Relaxed structures: SnSi3Ge4

One point defect at a time was put into SnSi3Ge4: Sn vacancy; Ge vacancy; Si-on-Ge antisite. The perfect cell has 32 atoms. Its lattice was held, and the atoms relaxed.

SnSi3Ge4 (P-43m), relaxed in LDA (VASP):
{"group": "P-43m", "cell": {"a": 5.661}, "sites": [["Ge", "4e", 0.2615, 0.2615, 0.2615], ["Si", "3c", 0, 0.5, 0.5], ["Sn", "1a", 0, 0, 0]]}

A neutral Sn vacancy in SnSi3Ge4 (P-43m), 32-atom cell, relaxed in LDA (VASP):
{"group": "I-43m", "cell": {"a": 11.323}, "sites": [["Ge", "8c", 0.1137, 0.1137, 0.1137], ["Ge", "24g", 0.1309, 0.3667, 0.3667], ["Si", "24g", 0.001, 0.245, 0.755], ["Sn", "6b", 0, 0, 0.5]]}

A neutral Ge vacancy in SnSi3Ge4 (P-43m), 32-atom cell, relaxed in r2SCAN (our DFT code):
{"group": "R3m", "cell": {"a": 16.08, "c": 9.847}, "sites": [["Ge", "9b", 0.078, 0.156, 0.4337], ["Ge", "9b", 0.1579, 0.0789, 0.0754], ["Ge", "9b", 0.1678, 0.3357, 0.0748], ["Ge", "18c", 0.0096, 0.2572, 0.7605], ["Si", "9b", 0.0833, 0.1667, 0.6865], ["Si", "9b", 0.1615, 0.0807, 0.3319], ["Si", "18c", 0.0014, 0.2481, 0.0045], ["Sn", "3a", 0, 0, 0.843], ["Sn", "9b", 0.0006, 0.5003, 0.0073]]}

A neutral Ge vacancy in SnSi3Ge4 (P-43m), 32-atom cell, relaxed in PBEsol (GPAW):
{"group": "R3m", "cell": {"a": 16.082, "c": 9.848}, "sites": [["Ge", "9b", 0.0779, 0.1558, 0.434], ["Ge", "9b", 0.1544, 0.0772, 0.0742], ["Ge", "9b", 0.1679, 0.3359, 0.0745], ["Ge", "18c", 0.0096, 0.257, 0.7605], ["Si", "9b", 0.0825, 0.1651, 0.6871], ["Si", "9b", 0.1612, 0.0806, 0.3307], ["Si", "18c", 0.001, 0.2472, 0.0049], ["Sn", "3a", 0, 0, 0.8459], ["Sn", "9b", 0.0007, 0.5004, 0.0071]]}

A neutral Ge vacancy in SnSi3Ge4 (P-43m), 32-atom cell, relaxed in LDA (VASP):
{"group": "R3m", "cell": {"a": 16.013, "c": 9.806}, "sites": [["Ge", "9b", 0.0778, 0.1557, 0.4342], ["Ge", "9b", 0.1547, 0.0773, 0.074], ["Ge", "9b", 0.168, 0.3359, 0.0741], ["Ge", "18c", 0.0097, 0.2571, 0.7604], ["Si", "9b", 0.0825, 0.1649, 0.6873], ["Si", "9b", 0.1611, 0.0805, 0.3307], ["Si", "18c", 0.001, 0.2474, 0.0047], ["Sn", "3a", 0, 0, 0.8488], ["Sn", "9b", 0.0008, 0.5004, 0.007]]}

A neutral Si-on-Ge antisite in SnSi3Ge4 (P-43m), 32-atom cell, relaxed in r2SCAN (our DFT code):
{"group": "R3m", "cell": {"a": 16.08, "c": 9.847}, "sites": [["Ge", "9b", 0.0793, 0.1587, 0.421], ["Ge", "9b", 0.1667, 0.3333, 0.0719], ["Ge", "9b", 0.1739, 0.087, 0.0867], ["Ge", "18c", 0.0075, 0.2533, 0.7538], ["Si", "3a", 0, 0, 0.7384], ["Si", "9b", 0.0822, 0.1643, 0.6678], ["Si", "9b", 0.1665, 0.0832, 0.3331], ["Si", "18c", 0.0834, 0.4164, 0.6667], ["Sn", "3a", 0, 0, 0.9965], ["Sn", "9b", 0.0003, 0.5002, 0.0003]]}

A neutral Si-on-Ge antisite in SnSi3Ge4 (P-43m), 32-atom cell, relaxed in PBEsol (GPAW):
{"group": "R3m", "cell": {"a": 16.082, "c": 9.848}, "sites": [["Ge", "9b", 0, 0.5, 0.7388], ["Ge", "9b", 0.0794, 0.1588, 0.4211], ["Ge", "9b", 0.1737, 0.0869, 0.0866], ["Ge", "18c", 0.0074, 0.2531, 0.7537], ["Si", "3a", 0, 0, 0.7384], ["Si", "9b", 0.082, 0.164, 0.6679], ["Si", "9b", 0.1665, 0.0832, 0.3331], ["Si", "18c", 0.0834, 0.4164, 0.6666], ["Sn", "3a", 0, 0, 0.9963], ["Sn", "9b", 0.0004, 0.5002, 0.0003]]}

A neutral Si-on-Ge antisite in SnSi3Ge4 (P-43m), 32-atom cell, relaxed in LDA (VASP):
{"group": "R3m", "cell": {"a": 16.013, "c": 9.806}, "sites": [["Ge", "9b", 0, 0.5, 0.7385], ["Ge", "9b", 0.0793, 0.1586, 0.4212], ["Ge", "9b", 0.174, 0.087, 0.0867], ["Ge", "18c", 0.0076, 0.2532, 0.7538], ["Si", "3a", 0, 0, 0.738], ["Si", "9b", 0.082, 0.164, 0.6679], ["Si", "9b", 0.1665, 0.0832, 0.3331], ["Si", "18c", 0.0834, 0.4164, 0.6666], ["Sn", "3a", 0, 0, 0.9965], ["Sn", "9b", 0.0004, 0.5002, 0.0003]]}
